Relaxed structures: In3Ga2P2As3

Films of In3Ga2P2As3 with (11-20) faces were cut to different thicknesses. Each has the bulk's composition, and bare surfaces. Indices refer to the conventional cell of the ordered crystal (R3m). The in-plane lattice was held at the bulk's, and all atoms relaxed.

In3Ga2P2As3 (R3m), relaxed in r2SCAN:
{"group": "R3m", "cell": {"a": 4.134, "c": 50.896}, "sites": [["As", "3a", 0, 0, 0.0022], ["As", "3a", 0, 0, 0.1968], ["As", "3a", 0, 0, 0.3987], ["Ga", "3a", 0, 0, 0.1488], ["Ga", "3a", 0, 0, 0.3507], ["In", "3a", 0, 0, 0.5495], ["In", "3a", 0, 0, 0.7515], ["In", "3a", 0, 0, 0.9502], ["P", "3a", 0, 0, 0.5996], ["P", "3a", 0, 0, 0.8018]]}

In3Ga2P2As3 (R3m), relaxed in PBEsol:
{"group": "R3m", "cell": {"a": 4.121, "c": 50.717}, "sites": [["As", "3a", 0, 0, 0.0022], ["As", "3a", 0, 0, 0.1968], ["As", "3a", 0, 0, 0.3988], ["Ga", "3a", 0, 0, 0.1486], ["Ga", "3a", 0, 0, 0.3506], ["In", "3a", 0, 0, 0.5496], ["In", "3a", 0, 0, 0.7516], ["In", "3a", 0, 0, 0.9502], ["P", "3a", 0, 0, 0.5996], ["P", "3a", 0, 0, 0.8019]]}

The (11-20) surface of In3Ga2P2As3 (R3m), 4.1 Å film, relaxed in r2SCAN:
20
Lattice="17.1325 0.0005 0 -0.9979 7.0911 0 0 0 15.0606" pbc="T T F"
As 13.84 0.549 6.116
As 6.82 2.088 6.128
P 2.716 6.213 6.248
As 16.653 3.329 6.341
P 9.635 4.758 6.541
Ga 15.931 1.157 7.191
Ga 8.915 2.64 7.217
In 4.958 6.945 7.17
In 1.865 4.066 7.261
In 11.94 5.486 7.28
In 2.364 0.521 7.799
In 12.439 1.94 7.781
Ga 8.416 6.185 7.844
In 5.457 3.399 7.891
Ga 15.432 4.703 7.869
P 10.134 1.213 8.52
As 16.154 6.875 8.72
P 3.215 2.667 8.813
As 13.341 4.095 8.945
As 6.321 5.634 8.933

The (11-20) surface of In3Ga2P2As3 (R3m), 4.1 Å film, relaxed in PBEsol:
20
Lattice="17.0723 -0.0001 0 -0.9947 7.0679 0 0 0 15.0606" pbc="T T F"
As 13.79 0.547 6.108
As 6.797 2.074 6.118
P 2.708 6.195 6.243
As 16.6 3.316 6.32
P 9.605 4.737 6.517
Ga 15.874 1.155 7.205
Ga 8.885 2.628 7.229
In 4.936 6.923 7.187
In 1.855 4.06 7.27
In 11.894 5.47 7.286
In 2.352 0.526 7.79
In 12.391 1.936 7.774
Ga 8.388 6.162 7.832
In 5.433 3.389 7.873
Ga 15.377 4.689 7.855
P 10.102 1.203 8.544
As 16.103 6.849 8.741
P 3.205 2.661 8.818
As 6.3 5.608 8.942
As 13.293 4.081 8.953

The (11-20) surface of In3Ga2P2As3 (R3m), 6.2 Å film, relaxed in r2SCAN:
30
Lattice="17.1325 0.0005 0 -0.9979 7.0911 0 0 0 17.1212" pbc="T T F"
As 6.737 2.228 6.148
As 13.648 0.782 6.151
P 2.515 6.404 6.247
As 16.509 3.488 6.34
P 9.468 4.891 6.476
In 4.939 6.909 6.741
In 1.894 4.035 6.828
In 11.909 5.464 6.791
Ga 15.912 1.194 6.922
Ga 8.969 2.651 6.984
In 2.678 0.181 8.561
P 10.117 1.246 8.561
In 12.703 1.579 8.561
P 3.233 2.694 8.561
In 5.802 3.011 8.561
As 13.317 4.131 8.561
Ga 15.778 4.394 8.561
As 6.295 5.591 8.561
Ga 8.754 5.877 8.561
As 16.145 6.9 8.561
Ga 8.969 2.651 10.137
Ga 15.912 1.194 10.2
In 1.894 4.035 10.293
In 11.909 5.464 10.33
In 4.939 6.909 10.38
P 9.468 4.891 10.646
As 16.509 3.488 10.781
P 2.515 6.404 10.875
As 13.648 0.782 10.97
As 6.737 2.228 10.973

The (11-20) surface of In3Ga2P2As3 (R3m), 6.2 Å film, relaxed in PBEsol:
30
Lattice="17.0723 -0.0001 0 -0.9947 7.0679 0 0 0 17.1212" pbc="T T F"
As 13.59 0.79 6.149
As 6.707 2.231 6.146
P 2.495 6.391 6.246
As 16.451 3.48 6.334
P 9.426 4.875 6.47
In 11.858 5.454 6.812
In 4.91 6.897 6.763
Ga 15.854 1.188 6.939
In 1.89 4.028 6.85
Ga 8.938 2.637 7.004
In 2.677 0.17 8.561
P 10.092 1.225 8.561
In 12.667 1.562 8.561
P 3.233 2.678 8.561
In 5.796 2.991 8.561
As 13.278 4.113 8.561
Ga 15.743 4.359 8.561
As 6.277 5.571 8.561
Ga 8.738 5.844 8.561
As 16.096 6.863 8.561
Ga 8.938 2.637 10.117
Ga 15.854 1.188 10.183
In 1.89 4.028 10.271
In 11.858 5.454 10.309
In 4.91 6.897 10.358
P 9.426 4.875 10.651
As 16.451 3.48 10.787
P 2.495 6.391 10.875
As 13.59 0.79 10.972
As 6.707 2.231 10.975

The (11-20) surface of In3Ga2P2As3 (R3m), 8.2 Å film, relaxed in r2SCAN:
40
Lattice="17.1325 0.0005 0 -0.9979 7.0911 0 0 0 19.1818" pbc="T T F"
As 13.682 0.753 6.063
As 6.753 2.223 6.07
P 2.549 6.393 6.202
As 16.464 3.505 6.369
P 9.468 4.894 6.565
In 4.936 6.958 6.834
In 11.891 5.52 6.927
Ga 15.874 1.222 7.011
In 1.817 4.098 6.951
Ga 8.906 2.669 7.101
In 12.622 1.656 8.329
In 5.678 3.103 8.335
In 2.632 0.255 8.392
Ga 15.69 4.479 8.501
Ga 8.705 5.944 8.548
P 10.079 1.29 8.608
P 3.151 2.748 8.608
As 6.262 5.634 8.632
As 16.131 6.951 8.602
As 13.255 4.168 8.657
As 13.754 0.623 10.525
As 6.761 2.088 10.55
Ga 9.204 2.399 10.634
As 16.63 3.405 10.58
P 9.58 4.836 10.573
P 2.652 6.294 10.573
Ga 16.189 0.934 10.68
In 2.133 3.801 10.79
In 5.179 6.648 10.847
In 12.123 5.202 10.853
Ga 8.407 6.215 12.081
In 2.316 0.552 12.23
Ga 15.375 4.768 12.17
In 12.39 1.974 12.254
In 5.435 3.413 12.348
P 9.967 1.348 12.616
As 15.966 7.051 12.813
P 3.048 2.847 12.98
As 13.183 4.298 13.119
As 6.254 5.769 13.111

The (11-20) surface of In3Ga2P2As3 (R3m), 8.2 Å film, relaxed in PBEsol:
40
Lattice="17.0723 -0.0001 0 -0.9947 7.0679 0 0 0 19.1818" pbc="T T F"
As 13.63 0.752 6.06
As 6.725 2.22 6.066
P 2.538 6.378 6.208
As 16.403 3.496 6.363
P 9.427 4.878 6.566
In 4.913 6.946 6.868
Ga 15.815 1.218 7.035
In 1.805 4.095 6.982
In 11.84 5.511 6.959
Ga 8.869 2.658 7.127
In 12.578 1.647 8.324
In 5.657 3.091 8.329
In 2.629 0.252 8.398
Ga 15.644 4.456 8.503
P 10.05 1.275 8.618
P 3.142 2.737 8.617
As 6.243 5.613 8.649
Ga 8.685 5.919 8.558
As 16.082 6.919 8.613
As 13.21 4.151 8.672
As 13.707 0.617 10.51
As 6.741 2.079 10.533
Ga 9.182 2.385 10.624
As 16.579 3.385 10.569
P 9.552 4.809 10.564
P 2.645 6.271 10.565
Ga 16.141 0.922 10.679
In 2.132 3.786 10.783
In 12.081 5.181 10.858
In 5.16 6.625 10.852
Ga 15.318 4.752 12.147
Ga 8.371 6.192 12.055
In 2.302 0.561 12.2
In 12.337 1.977 12.223
In 5.411 3.412 12.314
P 9.924 1.344 12.615
As 15.906 7.03 12.819
P 3.036 2.844 12.974
As 13.133 4.286 13.122
As 6.228 5.754 13.115
